Relaxed structures: ZnTiO3

Films of ZnTiO3 with (010) faces were cut to different thicknesses. Each has the bulk's composition, and bare surfaces. Indices refer to the conventional cell of the ordered crystal (Cmc21). The in-plane lattice was held at the bulk's, and all atoms relaxed.

The (010) surface of ZnTiO3 (Cmc21), 6.8 Å film, relaxed in HSE06:
10
Lattice="5.0934 0 0 0 3.0142 0 0 0 18.5767" pbc="T T F"
O 3.734 1.507 6.757
Zn 2.651 0 7.003
O 0.827 0 7.33
Ti 5 1.507 8.119
O 4.044 0 9.044
O 1.497 1.507 9.533
Ti 2.453 0 10.458
O 3.373 1.507 11.247
Zn 0.105 1.507 11.574
O 1.187 0 11.82

The (010) surface of ZnTiO3 (Cmc21), 6.8 Å film, relaxed in PBEsol:
10
Lattice="5.0909 0 0 0 3.0116 0 0 0 18.5767" pbc="T T F"
O 3.722 1.506 6.754
Zn 2.656 0 7.062
O 0.827 0 7.321
Ti 5.005 1.506 8.118
O 4.037 0 9.057
O 1.491 1.506 9.519
Ti 2.459 0 10.458
O 3.373 1.506 11.256
Zn 0.111 1.506 11.514
O 1.177 0 11.822

The (010) surface of ZnTiO3 (Cmc21), 6.8 Å film, relaxed in r2SCAN:
10
Lattice="5.0935 0 0 0 3.0205 0 0 0 18.5767" pbc="T T F"
O 3.722 1.51 6.757
Zn 2.655 0 7.031
O 0.83 0 7.316
Ti 5.01 1.51 8.117
O 4.038 0 9.052
O 1.492 1.51 9.524
Ti 2.463 0 10.46
O 3.376 1.51 11.261
Zn 0.109 1.51 11.545
O 1.175 0 11.82

The (010) surface of ZnTiO3 (Cmc21), 6.8 Å film, relaxed in r2SCAN+rVV10:
10
Lattice="5.0817 0 0 0 3.0143 0 0 0 18.5767" pbc="T T F"
O 3.716 1.507 6.758
Zn 2.652 0 7.048
O 0.827 0 7.319
Ti 5 1.507 8.118
O 4.022 0 9.054
O 1.482 1.507 9.522
Ti 2.459 0 10.458
O 3.368 1.507 11.258
Zn 0.111 1.507 11.529
O 1.175 0 11.819

The (010) surface of ZnTiO3 (Cmc21), 20.5 Å film, relaxed in HSE06:
30
Lattice="5.0934 0 0 0 3.0142 0 0 0 32.2323" pbc="T T F"
O 3.711 1.507 6.765
Zn 2.622 0 6.953
O 0.798 0 7.245
Ti 5.008 1.507 8.088
O 4.139 0 9.061
O 1.693 1.507 9.343
Ti 2.454 0 10.311
O 3.328 1.507 11.325
O 1.138 0 11.598
Zn 0.008 1.507 12.062
Zn 2.546 1.507 13.303
O 3.68 0 13.768
O 0.77 1.507 14.034
Ti 4.985 0 15.056
O 4.245 1.507 16.02
O 1.698 0 16.213
Ti 2.439 1.507 17.176
O 3.317 0 18.199
O 1.133 1.507 18.465
Zn 5.093 0 18.929
Zn 2.554 0 20.17
O 3.684 1.507 20.634
O 0.781 0 20.907
Ti 5.001 1.507 21.921
O 4.24 0 22.889
O 1.593 1.507 23.171
Ti 2.461 0 24.144
O 3.345 1.507 24.988
Zn 0.076 1.507 25.28
O 1.164 0 25.467

The (010) surface of ZnTiO3 (Cmc21), 20.5 Å film, relaxed in PBEsol:
30
Lattice="5.0909 0 0 0 3.0116 0 0 0 32.2323" pbc="T T F"
O 3.695 1.506 6.821
Zn 2.616 0 7.049
O 0.79 0 7.267
Ti 5.014 1.506 8.135
O 4.164 0 9.135
O 1.729 1.506 9.339
Ti 2.462 0 10.334
O 3.311 1.506 11.39
O 1.094 0 11.571
Zn 0.003 1.506 12.074
Zn 2.544 1.506 13.33
O 3.647 0 13.825
O 0.762 1.506 14.012
Ti 4.994 0 15.074
O 4.277 1.506 16.057
O 1.732 0 16.176
Ti 2.449 1.506 17.158
O 3.308 0 18.22
O 1.102 1.506 18.407
Zn 5.089 0 18.903
Zn 2.548 0 20.158
O 3.64 1.506 20.662
O 0.766 0 20.842
Ti 5.008 1.506 21.898
O 4.275 0 22.893
O 1.619 1.506 23.098
Ti 2.469 0 24.098
O 3.335 1.506 24.965
Zn 0.071 1.506 25.183
O 1.15 0 25.412

The (010) surface of ZnTiO3 (Cmc21), 20.5 Å film, relaxed in r2SCAN:
30
Lattice="5.0935 0 0 0 3.0205 0 0 0 32.2323" pbc="T T F"
O 3.696 1.51 6.791
Zn 2.62 0 6.99
O 0.795 0 7.238
Ti 5.019 1.51 8.104
O 4.156 0 9.097
O 1.711 1.51 9.33
Ti 2.462 0 10.318
O 3.32 1.51 11.362
O 1.11 0 11.582
Zn 0.007 1.51 12.063
Zn 2.547 1.51 13.314
O 3.659 0 13.792
O 0.768 1.51 14.013
Ti 4.994 0 15.063
O 4.263 1.51 16.043
O 1.716 0 16.189
Ti 2.447 1.51 17.169
O 3.314 0 18.219
O 1.113 1.51 18.44
Zn 0 0 18.919
Zn 2.553 0 20.169
O 3.657 1.51 20.651
O 0.773 0 20.87
Ti 5.009 1.51 21.914
O 4.258 0 22.902
O 1.609 1.51 23.136
Ti 2.472 0 24.128
O 3.342 1.51 24.994
Zn 0.073 1.51 25.243
O 1.149 0 25.442

The (010) surface of ZnTiO3 (Cmc21), 20.5 Å film, relaxed in r2SCAN+rVV10:
30
Lattice="5.0817 0 0 0 3.0143 0 0 0 32.2323" pbc="T T F"
O 3.685 1.507 6.834
Zn 2.611 0 7.037
O 0.788 0 7.272
Ti 5.01 1.507 8.144
O 4.148 0 9.142
O 1.705 1.507 9.353
Ti 2.46 0 10.345
O 3.311 1.507 11.383
O 1.111 0 11.611
Zn 0.004 1.507 12.084
Zn 2.54 1.507 13.329
O 3.654 0 13.8
O 0.764 1.507 14.027
Ti 4.988 0 15.073
O 4.252 1.507 16.055
O 1.711 0 16.177
Ti 2.447 1.507 17.159
O 3.305 0 18.205
O 1.113 1.507 18.432
Zn 5.08 0 18.903
Zn 2.545 0 20.148
O 3.651 1.507 20.622
O 0.77 0 20.849
Ti 5.001 1.507 21.888
O 4.246 0 22.879
O 1.607 1.507 23.09
Ti 2.469 0 24.088
O 3.328 1.507 24.96
Zn 0.07 1.507 25.195
O 1.145 0 25.398
